Relaxed structures: Hf2ZrS4Te2

One point defect at a time was put into Hf2ZrS4Te2: Zr vacancy; Hf-on-Zr antisite. The perfect cell has 36 atoms. Its lattice was held, and the atoms relaxed.

Hf2ZrS4Te2 (P3m1), relaxed in r2SCAN+D3(BJ):
{"group": "P3m1", "cell": {"a": 3.74, "c": 18.654}, "sites": [["Hf", "1a", 0, 0, 0.6743], ["Hf", "1a", 0, 0, 0.9806], ["S", "1b", "1/3", "2/3", 0.2522], ["S", "1b", "1/3", "2/3", 0.5999], ["S", "1b", "1/3", "2/3", 0.9103], ["S", "1c", "2/3", "1/3", 0.7487], ["Te", "1c", "2/3", "1/3", 0.0823], ["Te", "1c", "2/3", "1/3", 0.4276], ["Zr", "1a", 0, 0, 0.324]]}

A neutral Zr vacancy in Hf2ZrS4Te2 (P3m1), 36-atom cell, relaxed in r2SCAN+D3(BJ):
{"group": "P3m1", "cell": {"a": 7.481, "c": 18.654}, "sites": [["Hf", "1a", 0, 0, 0.0191], ["Hf", "1a", 0, 0, 0.3229], ["Hf", "3d", 0.0001, 0.5001, 0.0186], ["Hf", "3d", 0.0003, 0.5001, 0.3216], ["S", "1b", "1/3", "2/3", 0.2474], ["S", "1c", "2/3", "1/3", 0.0887], ["S", "1c", "2/3", "1/3", 0.3945], ["S", "1c", "2/3", "1/3", 0.7554], ["S", "3d", 0.1615, 0.323, 0.7481], ["S", "3d", 0.1668, 0.3337, 0.0889], ["S", "3d", 0.1671, 0.3342, 0.3966], ["S", "3d", 0.332, 0.166, 0.2479], ["Te", "1b", "1/3", "2/3", 0.5787], ["Te", "1b", "1/3", "2/3", 0.9164], ["Te", "3d", 0.3323, 0.1662, 0.9169], ["Te", "3d", 0.3943, 0.1972, 0.5717], ["Zr", "3d", 0.0105, 0.5053, 0.69]]}

A neutral Zr vacancy in Hf2ZrS4Te2 (P3m1), 36-atom cell, relaxed in rVV10:
{"group": "P3m1", "cell": {"a": 7.549, "c": 18.627}, "sites": [["Hf", "1a", 0, 0, 0.0202], ["Hf", "1a", 0, 0, 0.3234], ["Hf", "3d", 0.0001, 0.5001, 0.3218], ["Hf", "3d", 0.0002, 0.5001, 0.0196], ["S", "1b", "1/3", "2/3", 0.2462], ["S", "1c", "2/3", "1/3", 0.0904], ["S", "1c", "2/3", "1/3", 0.3955], ["S", "1c", "2/3", "1/3", 0.756], ["S", "3d", 0.163, 0.3261, 0.7496], ["S", "3d", 0.1668, 0.3337, 0.0907], ["S", "3d", 0.1672, 0.3344, 0.398], ["S", "3d", 0.3317, 0.1658, 0.2467], ["Te", "1b", "1/3", "2/3", 0.5755], ["Te", "1b", "1/3", "2/3", 0.9145], ["Te", "3d", 0.3322, 0.1661, 0.9152], ["Te", "3d", 0.3813, 0.1906, 0.5699], ["Zr", "3d", 0.0099, 0.5049, 0.6893]]}

A neutral Hf-on-Zr antisite in Hf2ZrS4Te2 (P3m1), 36-atom cell, relaxed in r2SCAN+D3(BJ):
{"group": "P3m1", "cell": {"a": 7.481, "c": 18.654}, "sites": [["Hf", "1a", 0, 0, 0.0196], ["Hf", "1a", 0, 0, 0.3257], ["Hf", "1a", 0, 0, 0.6753], ["Hf", "3d", 0, 0.5, 0.3257], ["Hf", "3d", 0.5, 0, 0.0195], ["S", "1b", "1/3", "2/3", 0.2514], ["S", "1c", "2/3", "1/3", 0.0897], ["S", "1c", "2/3", "1/3", 0.4002], ["S", "1c", "2/3", "1/3", 0.7481], ["S", "3d", 0.1642, 0.3285, 0.747], ["S", "3d", 0.1667, 0.3334, 0.4002], ["S", "3d", 0.1667, 0.3334, 0.0897], ["S", "3d", 0.3333, 0.1667, 0.2514], ["Te", "1b", "1/3", "2/3", 0.5726], ["Te", "1b", "1/3", "2/3", 0.9177], ["Te", "3d", 0.3324, 0.1662, 0.5726], ["Te", "3d", 0.3333, 0.1666, 0.9178], ["Zr", "3d", 0.5003, 0.0005, 0.6759]]}

A neutral Hf-on-Zr antisite in Hf2ZrS4Te2 (P3m1), 36-atom cell, relaxed in rVV10:
{"group": "P3m1", "cell": {"a": 7.549, "c": 18.627}, "sites": [["Hf", "1a", 0, 0, 0.0206], ["Hf", "1a", 0, 0, 0.3255], ["Hf", "1a", 0, 0, 0.6756], ["Hf", "3d", 0, 0.5, 0.3255], ["Hf", "3d", 0.5, 0, 0.0205], ["S", "1b", "1/3", "2/3", 0.2499], ["S", "1c", "2/3", "1/3", 0.0916], ["S", "1c", "2/3", "1/3", 0.4013], ["S", "1c", "2/3", "1/3", 0.749], ["S", "3d", 0.1645, 0.329, 0.7481], ["S", "3d", 0.1667, 0.3334, 0.4013], ["S", "3d", 0.1667, 0.3334, 0.0916], ["S", "3d", 0.3333, "1/6", 0.2499], ["Te", "1b", "1/3", "2/3", 0.5705], ["Te", "1b", "1/3", "2/3", 0.9164], ["Te", "3d", 0.3325, 0.1662, 0.5705], ["Te", "3d", 0.3333, 0.1666, 0.9164], ["Zr", "3d", 0.5003, 0.0005, 0.676]]}
